Crystal record: NbMoRu2Co2 (P-3m1)

NbMoRu2Co2 was derived from TaRuCo (P63/mmc) by replacing Ta by Mo, then making a 2 + 2 superlattice of Mo and Nb (0001) planes.

Structure relaxed by r2SCAN in the program VASP. Relaxed separately: PBEsol (VASP) and the machine-learned potential MACE-MPA-0.

Computing times, on virtual CPUs of a shared Intel Xeon server
Method | k-points | One run
r2SCAN (VASP) | 8×8×3 | 3.7 min on 8 CPUs
PBEsol (VASP) | 8×8×3 | 2.7 min on 2 CPUs
MACE-MPA-0 | n/a | under 1 s on 1 CPU
One run is the wall time to compute the 12-atom cell from scratch, at fixed geometry with those k-points, plus any analysis of its bands, orbitals and charges, which differs between methods.

The properties listed below are for a state with no moment on Co. Optical values are for the mean permittivity over polarisations, from direct transitions, broadened by 0.1 eV or more, and lack excitons, local fields and phonons. They have a k-mesh of their own (12×12×4), which can leave them a few per cent off. Free electrons have Gaussian fillings of 0.2 eV here, and an assumed damping of 0.1 eV. In tests on known metals, the reflectance of orange or red light was typically 5 points off, but up to 30 in coloured ones such as copper and gold. In tests on known crystals, the index and extinction at 193 nm were typically 0.1 off, and at times 0.6. The density of states is a broadened average over interpolated bands, and can be 20% or more from the value at the Fermi level itself. A review of the runs doubts the density of states, as the average over energy may be far from the value at the Fermi level itself, and can even change the other way.

Property | r2SCAN | PBEsol | MACE-MPA-0
Formation energy (eV/atom) | −0.062 | −0.144 | −0.102
Volume per atom (Å³) | 13.32 | 13.10 | 13.70
Reflectance at 589 nm (%) | 65.6 | 67.0 | n/a
Refractive index at 589 nm | 5.18 | 5.00 | n/a
Extinction coefficient at 193 nm | 2.86 | 2.85 | n/a
Bulk modulus (GPa) | n/a | n/a | 269
Density of states within 0.4 eV of E_F (states/eV per atom) | 0.66 | 0.70 | n/a

It has no band gap in r2SCAN, and the states at the Fermi level are mainly Co d and Ru d.

At 0 K, MACE-MPA-0 finds no imaginary vibration in a supercell of 48 atoms.

The crystal is trigonal (P-3m1). Its primitive cell in fractional coordinates:
a, b, c = 4.185, 4.185, 10.536 Å; α, β, γ = 90°, 90°, 120°
Co 0.3333 0.6667 0.3801
Co 0.3333 0.6667 0.8708
Co 0.6667 0.3333 0.1199
Co 0.6667 0.3333 0.6292
Ru 0 0 0.9953
Ru 0 0 0.5047
Ru 0 0 0.25
Ru 0 0 0.75
Nb 0.3333 0.6667 0.1274
Nb 0.6667 0.3333 0.3726
Mo 0.3333 0.6667 0.623
Mo 0.6667 0.3333 0.877